Crystal record: KNaVF5 (Cmcm)

The starting structure is that of K2SbF5 (Cmcm), with Sb replaced by V, and the K on one of its sites replaced by Na.

Method
VASP relaxed the atoms and the lattice in PBE+U, with PBE PAW potentials (F, Na_pv, K_sv, V_pv), a 520 eV cutoff, Gaussian smearing of 0.05 eV, U = 3.25 eV on V d and 4×4×4 k-points along the computed cell's own vectors. r2SCAN was run once at that geometry, with no U, from the same starting spins. The spins are collinear and spin–orbit coupling is left out, so no moment has an orbital part. An atom's moment is the part within a sphere round it, so the atoms' moments needn't add up to the cell's. In a test, such moments on V to Ni lay typically 0.2 to 0.4 μB from measured ordered moments. In a test, a search of spin orders like the one below ended with antiparallel spins for three in four known antiferromagnets, and with parallel ones for seven in eight ferromagnets.

Computing times, on virtual CPUs of a shared Intel Xeon server
Method | k-points | Work | Runs | Total CPU time
PBE+U (VASP) | 4×4×4 | 1 cell of 16 atoms, relaxed | 4 | 71 min
r2SCAN (VASP) | 4×4×4 | 1 cell of 16 atoms, fixed geometry | 1 | 74 min
A total includes any relaxation, mostly from another method's geometry, and further runs for band edges, spin states, other properties or references, whose cells and meshes can differ.

A machine-learned potential finds that the relaxed structure, once disturbed, distorts and gains about 82 meV per atom or more. The PBE+U formation energy is against the pure elements, each relaxed by the same method but with no U on V. It includes the fitted corrections of Wang et al. (2021) that the Materials Project uses: −0.462 eV for each F and −1.700 eV for each V. In a test on known compounds, such values lay typically 0.05 eV per atom from measured enthalpies, and over 0.18 in one case of ten. It doesn't show whether the crystal is stable against other compounds.

Results
Property | Method and value
Net spin moment of the 16-atom cell | PBE+U gives 4.00 μB, r2SCAN gives 4.00 μB
Formation energy | PBE+U gives −3.099 eV/atom
Volume | PBE+U gives 15.75 Å³ per atom

In PBE+U the state given has parallel spins, and a gap at the computed k-points. Its spins started with sizes of 3 μB on V. The crystal was first relaxed from a start with parallel spins, and one other pattern of signs was then tried at that geometry. The first state is the one given. The other had antiparallel spins that cancel, and lay within 1 meV per atom of V of it, above or below. So small a difference leaves the true order open. The relaxation kept the symmetry of the atoms and their starting spins. Any distortions of under 0.02 Å were then averaged out.

Structure
The crystal is orthorhombic, Cmcm (No. 63), with a = 5.932 Å, b = 14.322 Å, c = 5.932 Å. These and the sites are of the conventional cell, and the computed one has 16 atoms.

Element | Site | Position | Spin moment in PBE+U (μB) | Spin moment in r2SCAN (μB)
F | 16h | 0.2299, 0.1045, 0.0202 | 0.00 | 0.00
F | 4c | 0, 0.2461, 1/4 | 0.02 | 0.02
Na | 4c | 0, 0.4104, 1/4 | 0.00 | 0.00
K | 4c | 0, 0.7499, 1/4 | 0.00 | 0.00
V | 4c | 0, 0.1093, 1/4 | 1.89 | 1.85